Relaxed structures: MgCd2ZnTe4

In MgCd2ZnTe4, one Te atom in 16 (next to 1 Cd and 3 Zn) was replaced by P or Sb. All runs used one cell of 32 atoms, in which the atoms and the lattice relaxed.

MgCd2ZnTe4 (R3m), relaxed in r2SCAN (our DFT code):
{"group": "R3m", "cell": {"a": 4.538, "c": 44.643}, "sites": [["Cd", "3a", 0, 0, 0.5013], ["Cd", "3a", 0, 0, 0.9977], ["Mg", "3a", 0, 0, 0.7502], ["Te", "3a", 0, 0, 0.1909], ["Te", "3a", 0, 0, 0.4379], ["Te", "3a", 0, 0, 0.6876], ["Te", "3a", 0, 0, 0.9342], ["Zn", "3a", 0, 0, 0.2502]]}

MgCd2ZnTe4 (R3m), relaxed in PBEsol (our DFT code):
{"group": "R3m", "cell": {"a": 4.5, "c": 44.269}, "sites": [["Cd", "3a", 0, 0, 0.0025], ["Cd", "3a", 0, 0, 0.4985], ["Mg", "3a", 0, 0, 0.2499], ["Te", "3a", 0, 0, 0.0658], ["Te", "3a", 0, 0, 0.3128], ["Te", "3a", 0, 0, 0.5617], ["Te", "3a", 0, 0, 0.8091], ["Zn", "3a", 0, 0, 0.7497]]}

MgCd2ZnTe4 (R3m), relaxed in vdW-DF2 (VASP):
{"group": "R3m", "cell": {"a": 4.698, "c": 46.071}, "sites": [["Cd", "3a", 0, 0, 0.0015], ["Cd", "3a", 0, 0, 0.4995], ["Mg", "3a", 0, 0, 0.2495], ["Te", "3a", 0, 0, 0.0652], ["Te", "3a", 0, 0, 0.3113], ["Te", "3a", 0, 0, 0.5634], ["Te", "3a", 0, 0, 0.8097], ["Zn", "3a", 0, 0, 0.7499]]}

MgCd2ZnTe4 (R3m), relaxed in r2SCAN+rVV10 (our DFT code):
{"group": "R3m", "cell": {"a": 4.511, "c": 44.422}, "sites": [["Cd", "3a", 0, 0, 0.5013], ["Cd", "3a", 0, 0, 0.9975], ["Mg", "3a", 0, 0, 0.7502], ["Te", "3a", 0, 0, 0.191], ["Te", "3a", 0, 0, 0.438], ["Te", "3a", 0, 0, 0.6876], ["Te", "3a", 0, 0, 0.9342], ["Zn", "3a", 0, 0, 0.2503]]}

P substituting for Te (next to 1 Cd and 3 Zn) in MgCd2ZnTe4 (R3m), 1 in 16, relaxed in r2SCAN (our DFT code):
{"group": "R3m", "cell": {"a": 8.963, "c": 44.713}, "sites": [["Cd", "3a", 0, 0, 0.5024], ["Cd", "3a", 0, 0, 0.9903], ["Cd", "9b", 0.0011, 0.5005, 0.501], ["Cd", "9b", 0.0037, 0.5019, 0.9965], ["Mg", "3a", 0, 0, 0.7495], ["Mg", "9b", 0.1669, 0.3338, 0.0829], ["P", "3a", 0, 0, 0.9343], ["Te", "3a", 0, 0, 0.1918], ["Te", "3a", 0, 0, 0.4388], ["Te", "3a", 0, 0, 0.6873], ["Te", "9b", 0.0072, 0.5036, 0.6871], ["Te", "9b", 0.1667, 0.3333, 0.7714], ["Te", "9b", 0.1678, 0.3355, 0.5259], ["Te", "9b", 0.1679, 0.3358, 0.2672], ["Zn", "3a", 0, 0, 0.2518], ["Zn", "9b", 0.1862, 0.3725, 0.5858]]}

P substituting for Te (next to 1 Cd and 3 Zn) in MgCd2ZnTe4 (R3m), 1 in 16, relaxed in PBEsol (our DFT code):
{"group": "R3m", "cell": {"a": 8.882, "c": 44.371}, "sites": [["Cd", "3a", 0, 0, 0.5026], ["Cd", "3a", 0, 0, 0.9901], ["Cd", "9b", 0.0013, 0.5006, 0.5013], ["Cd", "9b", 0.0038, 0.5019, 0.9963], ["Mg", "3a", 0, 0, 0.7493], ["Mg", "9b", 0.1669, 0.3339, 0.0827], ["P", "3a", 0, 0, 0.9342], ["Te", "3a", 0, 0, 0.192], ["Te", "3a", 0, 0, 0.4393], ["Te", "3a", 0, 0, 0.6868], ["Te", "9b", 0.0077, 0.5038, 0.6867], ["Te", "9b", 0.1667, 0.3334, 0.7719], ["Te", "9b", 0.1676, 0.3352, 0.5261], ["Te", "9b", 0.1683, 0.3366, 0.267], ["Zn", "3a", 0, 0, 0.2519], ["Zn", "9b", 0.1854, 0.3709, 0.586]]}

P substituting for Te (next to 1 Cd and 3 Zn) in MgCd2ZnTe4 (R3m), 1 in 16, relaxed in vdW-DF2 (VASP):
{"group": "R3m", "cell": {"a": 9.286, "c": 46.136}, "sites": [["Cd", "3a", 0, 0, 0.0085], ["Cd", "3a", 0, 0, 0.4983], ["Cd", "9b", 0.1669, 0.3337, 0.8332], ["Cd", "9b", 0.1684, 0.3369, 0.3362], ["Mg", "3a", 0, 0, 0.2502], ["Mg", "9b", 0.0003, 0.5002, 0.2501], ["P", "3a", 0, 0, 0.0649], ["Te", "3a", 0, 0, 0.3117], ["Te", "3a", 0, 0, 0.5625], ["Te", "3a", 0, 0, 0.8086], ["Te", "9b", 0.0026, 0.5013, 0.0657], ["Te", "9b", 0.0027, 0.5014, 0.808], ["Te", "9b", 0.1667, 0.3334, 0.8966], ["Te", "9b", 0.1698, 0.3396, 0.6451], ["Zn", "3a", 0, 0, 0.7476], ["Zn", "9b", 0.0429, 0.5214, 0.7476]]}

P substituting for Te (next to 1 Cd and 3 Zn) in MgCd2ZnTe4 (R3m), 1 in 16, relaxed in r2SCAN+rVV10 (our DFT code):
{"group": "R3m", "cell": {"a": 8.903, "c": 44.559}, "sites": [["Cd", "3a", 0, 0, 0.0099], ["Cd", "3a", 0, 0, 0.4977], ["Cd", "9b", 0.1673, 0.3346, 0.8323], ["Cd", "9b", 0.1686, 0.3372, 0.337], ["Mg", "3a", 0, 0, 0.2506], ["Mg", "9b", 0.0005, 0.5003, 0.2506], ["P", "3a", 0, 0, 0.0659], ["Te", "3a", 0, 0, 0.3128], ["Te", "3a", 0, 0, 0.561], ["Te", "3a", 0, 0, 0.808], ["Te", "9b", 0, 0.5, 0.5618], ["Te", "9b", 0.002, 0.501, 0.8072], ["Te", "9b", 0.0031, 0.5016, 0.0662], ["Te", "9b", 0.1705, 0.3409, 0.6462], ["Zn", "3a", 0, 0, 0.7481], ["Zn", "9b", 0.0381, 0.5191, 0.7474]]}

Sb substituting for Te (next to 1 Cd and 3 Zn) in MgCd2ZnTe4 (R3m), 1 in 16, spin-polarized, relaxed in r2SCAN (our DFT code):
{"group": "R3m", "cell": {"a": 9.039, "c": 44.898}, "sites": [["Cd", "3a", 0, 0, 0.0043], ["Cd", "3a", 0, 0, 0.4997], ["Cd", "9b", 0.1669, 0.3338, 0.8321], ["Cd", "9b", 0.1676, 0.3352, 0.3359], ["Mg", "3a", 0, 0, 0.2502], ["Mg", "9b", 0.167, 0.334, 0.5832], ["Sb", "3a", 0, 0, 0.0654], ["Te", "3a", 0, 0, 0.3125], ["Te", "3a", 0, 0, 0.5624], ["Te", "3a", 0, 0, 0.8087], ["Te", "9b", 0.0005, 0.5003, 0.0657], ["Te", "9b", 0.1669, 0.3338, 0.8951], ["Te", "9b", 0.1673, 0.3345, 0.6453], ["Te", "9b", 0.1676, 0.3353, 0.1422], ["Zn", "3a", 0, 0, 0.7494], ["Zn", "9b", 0.0083, 0.5041, 0.7496]]}

Sb substituting for Te (next to 1 Cd and 3 Zn) in MgCd2ZnTe4 (R3m), 1 in 16, spin-polarized, relaxed in PBEsol (our DFT code):
{"group": "R3m", "cell": {"a": 8.962, "c": 44.515}, "sites": [["Cd", "3a", 0, 0, 0.0045], ["Cd", "3a", 0, 0, 0.4997], ["Cd", "9b", 0.1671, 0.3343, 0.8318], ["Cd", "9b", 0.1677, 0.3353, 0.3361], ["Mg", "3a", 0, 0, 0.2504], ["Mg", "9b", 0.1672, 0.3344, 0.5833], ["Sb", "3a", 0, 0, 0.0656], ["Te", "3a", 0, 0, 0.313], ["Te", "3a", 0, 0, 0.5622], ["Te", "3a", 0, 0, 0.8087], ["Te", "9b", 0.0008, 0.5004, 0.0658], ["Te", "9b", 0.167, 0.334, 0.8947], ["Te", "9b", 0.1674, 0.3347, 0.6457], ["Te", "9b", 0.1679, 0.3358, 0.142], ["Zn", "3a", 0, 0, 0.7493], ["Zn", "9b", 0.0079, 0.5039, 0.7493]]}

Sb substituting for Te (next to 1 Cd and 3 Zn) in MgCd2ZnTe4 (R3m), 1 in 16, spin-polarized, relaxed in vdW-DF2 (VASP):
{"group": "R3m", "cell": {"a": 9.367, "c": 46.338}, "sites": [["Cd", "3a", 0, 0, 0.0035], ["Cd", "3a", 0, 0, 0.5005], ["Cd", "9b", 0.1667, 0.3334, 0.833], ["Cd", "9b", 0.1676, 0.3352, 0.335], ["Mg", "3a", 0, 0, 0.2498], ["Mg", "9b", 0.1668, 0.3337, 0.5828], ["Sb", "3a", 0, 0, 0.0647], ["Te", "3a", 0, 0, 0.3115], ["Te", "3a", 0, 0, 0.5636], ["Te", "3a", 0, 0, 0.8092], ["Te", "9b", 0.0005, 0.5003, 0.0651], ["Te", "9b", 0.1668, 0.3336, 0.8965], ["Te", "9b", 0.1672, 0.3343, 0.6442], ["Te", "9b", 0.1675, 0.335, 0.1429], ["Zn", "3a", 0, 0, 0.7492], ["Zn", "9b", 0.0107, 0.5053, 0.7497]]}

Sb substituting for Te (next to 1 Cd and 3 Zn) in MgCd2ZnTe4 (R3m), 1 in 16, spin-polarized, relaxed in r2SCAN+rVV10 (our DFT code):
{"group": "R3m", "cell": {"a": 8.984, "c": 44.684}, "sites": [["Cd", "3a", 0, 0, 0.5001], ["Cd", "3a", 0, 0, 0.9955], ["Cd", "9b", 0.0008, 0.5004, 0.5013], ["Cd", "9b", 0.002, 0.501, 0.9973], ["Mg", "3a", 0, 0, 0.7497], ["Mg", "9b", 0.001, 0.5005, 0.7501], ["Sb", "3a", 0, 0, 0.9344], ["Te", "3a", 0, 0, 0.1914], ["Te", "3a", 0, 0, 0.4376], ["Te", "3a", 0, 0, 0.6874], ["Te", "9b", 0.0006, 0.5003, 0.4383], ["Te", "9b", 0.0014, 0.5007, 0.688], ["Te", "9b", 0.0024, 0.5012, 0.1913], ["Te", "9b", 0.167, 0.334, 0.2676], ["Zn", "3a", 0, 0, 0.2507], ["Zn", "9b", 0.1706, 0.3413, 0.5839]]}
